Relaxed structures: BaMg2AuZn

In BaMg2AuZn, every Mg atom was replaced by Al, Ag or Cd. Each began in the structure of BaMg2AuZn, and the atoms and the lattice relaxed within its symmetry.

BaMg2AuZn (I4mm), relaxed in rev-vdW-DF2 (VASP):
{"group": "I4mm", "cell": {"a": 4.538, "c": 12.272}, "sites": [["Au", "2a", 0, 0, 0.3848], ["Ba", "2a", 0, 0, 0.9995], ["Mg", "4b", 0, 0.5, 0.2516], ["Zn", "2a", 0, 0, 0.6115]]}

BaMg2AuZn (I4mm), relaxed in r2SCAN+rVV10 (VASP):
{"group": "I4mm", "cell": {"a": 4.535, "c": 12.202}, "sites": [["Au", "2a", 0, 0, 0.3851], ["Ba", "2a", 0, 0, 0.9995], ["Mg", "4b", 0, 0.5, 0.2517], ["Zn", "2a", 0, 0, 0.611]]}

BaAl2AuZn (I4mm), relaxed in PBEsol (our DFT code):
{"group": "I4mm", "cell": {"a": 4.395, "c": 11.35}, "sites": [["Al", "4b", 0, 0.5, 0.2506], ["Au", "2a", 0, 0, 0.3752], ["Ba", "2a", 0, 0, 0.0033], ["Zn", "2a", 0, 0, 0.6193]]}

BaAl2AuZn (I4mm), relaxed in rev-vdW-DF2 (VASP):
{"group": "I4mm", "cell": {"a": 4.425, "c": 11.503}, "sites": [["Al", "4b", 0, 0.5, 0.2505], ["Au", "2a", 0, 0, 0.3743], ["Ba", "2a", 0, 0, 0.003], ["Zn", "2a", 0, 0, 0.6207]]}

BaAl2AuZn (I4mm), relaxed in r2SCAN+rVV10 (VASP):
{"group": "I4mm", "cell": {"a": 4.396, "c": 11.545}, "sites": [["Al", "4b", 0, 0.5, 0.2504], ["Au", "2a", 0, 0, 0.3731], ["Ba", "2a", 0, 0, 0.0024], ["Zn", "2a", 0, 0, 0.6226]]}

BaAg2AuZn (I4mm), relaxed in PBEsol (our DFT code):
{"group": "I4mm", "cell": {"a": 4.433, "c": 11.45}, "sites": [["Ag", "4b", 0, 0.5, 0.2437], ["Au", "2a", 0, 0, 0.3972], ["Ba", "2a", 0, 0, 0.9933], ["Zn", "2a", 0, 0, 0.6211]]}

BaAg2AuZn (I4mm), relaxed in rev-vdW-DF2 (VASP):
{"group": "I4mm", "cell": {"a": 4.501, "c": 11.517}, "sites": [["Ag", "4b", 0, 0.5, 0.2434], ["Au", "2a", 0, 0, 0.3973], ["Ba", "2a", 0, 0, 0.9932], ["Zn", "2a", 0, 0, 0.6216]]}

BaAg2AuZn (I4mm), relaxed in r2SCAN+rVV10 (VASP):
{"group": "I4mm", "cell": {"a": 4.509, "c": 11.349}, "sites": [["Ag", "4b", 0, 0.5, 0.2427], ["Au", "2a", 0, 0, 0.3968], ["Ba", "2a", 0, 0, 0.9935], ["Zn", "2a", 0, 0, 0.6232]]}

BaCd2AuZn (I4mm), relaxed in PBEsol (our DFT code):
{"group": "I4mm", "cell": {"a": 4.513, "c": 11.897}, "sites": [["Au", "2a", 0, 0, 0.3953], ["Ba", "2a", 0, 0, 0.997], ["Cd", "4b", 0, 0.5, 0.2467], ["Zn", "2a", 0, 0, 0.6133]]}

BaCd2AuZn (I4mm), relaxed in rev-vdW-DF2 (VASP):
{"group": "I4mm", "cell": {"a": 4.555, "c": 12.127}, "sites": [["Au", "2a", 0, 0, 0.3967], ["Ba", "2a", 0, 0, 0.9965], ["Cd", "4b", 0, 0.5, 0.2465], ["Zn", "2a", 0, 0, 0.6127]]}

BaCd2AuZn (I4mm), relaxed in r2SCAN+rVV10 (VASP):
{"group": "I4mm", "cell": {"a": 4.544, "c": 12.001}, "sites": [["Au", "2a", 0, 0, 0.3959], ["Ba", "2a", 0, 0, 0.9967], ["Cd", "4b", 0, 0.5, 0.2462], ["Zn", "2a", 0, 0, 0.614]]}

BaCd2AuZn (I4mm), held on the lattice of BaMg2AuZn, relaxed in r2SCAN (our DFT code):
{"group": "I4mm", "cell": {"a": 4.561, "c": 12.266}, "sites": [["Au", "2a", 0, 0, 0.3963], ["Ba", "2a", 0, 0, 0.9966], ["Cd", "4b", 0, 0.5, 0.2464], ["Zn", "2a", 0, 0, 0.6132]]}

BaCd2AuZn (I4mm), held on the lattice of BaMg2AuZn, relaxed in PBEsol (our DFT code):
{"group": "I4mm", "cell": {"a": 4.519, "c": 12.107}, "sites": [["Au", "2a", 0, 0, 0.3959], ["Ba", "2a", 0, 0, 0.9968], ["Cd", "4b", 0, 0.5, 0.2469], ["Zn", "2a", 0, 0, 0.6124]]}

BaCd2AuZn (I4mm), held on the lattice of BaMg2AuZn, relaxed in rev-vdW-DF2 (VASP):
{"group": "I4mm", "cell": {"a": 4.538, "c": 12.271}, "sites": [["Au", "2a", 0, 0, 0.3974], ["Ba", "2a", 0, 0, 0.9965], ["Cd", "4b", 0, 0.5, 0.2465], ["Zn", "2a", 0, 0, 0.612]]}

BaCd2AuZn (I4mm), held on the lattice of BaMg2AuZn, relaxed in r2SCAN+rVV10 (VASP):
{"group": "I4mm", "cell": {"a": 4.535, "c": 12.203}, "sites": [["Au", "2a", 0, 0, 0.3966], ["Ba", "2a", 0, 0, 0.9966], ["Cd", "4b", 0, 0.5, 0.2462], ["Zn", "2a", 0, 0, 0.6133]]}
